Relaxed structures: TiMoN2

Hydrostatic pressure was applied to TiMoN2. The atoms and the lattice relaxed at each pressure.

TiMoN2 (P63/mmc), at 4 GPa, relaxed in PBEsol:
{"group": "P6_3/mmc", "cell": {"a": 2.82, "c": 11.046}, "sites": [["Mo", "2a", 0, 0, 0], ["N", "4f", "1/3", "2/3", 0.1278], ["Ti", "2b", 0, 0, 0.25]]}

TiMoN2 (P63/mmc), at 8 GPa, relaxed in PBEsol:
{"group": "P6_3/mmc", "cell": {"a": 2.808, "c": 11.014}, "sites": [["Mo", "2a", 0, 0, 0], ["N", "4f", "1/3", "2/3", 0.1279], ["Ti", "2b", 0, 0, 0.25]]}

TiMoN2 (P63/mmc), at 12 GPa, relaxed in PBEsol:
{"group": "P6_3/mmc", "cell": {"a": 2.796, "c": 10.984}, "sites": [["Mo", "2a", 0, 0, 0], ["N", "4f", "1/3", "2/3", 0.128], ["Ti", "2b", 0, 0, 0.25]]}

TiMoN2 (P63/mmc), at 16 GPa, relaxed in PBEsol:
{"group": "P6_3/mmc", "cell": {"a": 2.786, "c": 10.955}, "sites": [["Mo", "2a", 0, 0, 0], ["N", "4f", "1/3", "2/3", 0.1282], ["Ti", "2b", 0, 0, 0.25]]}
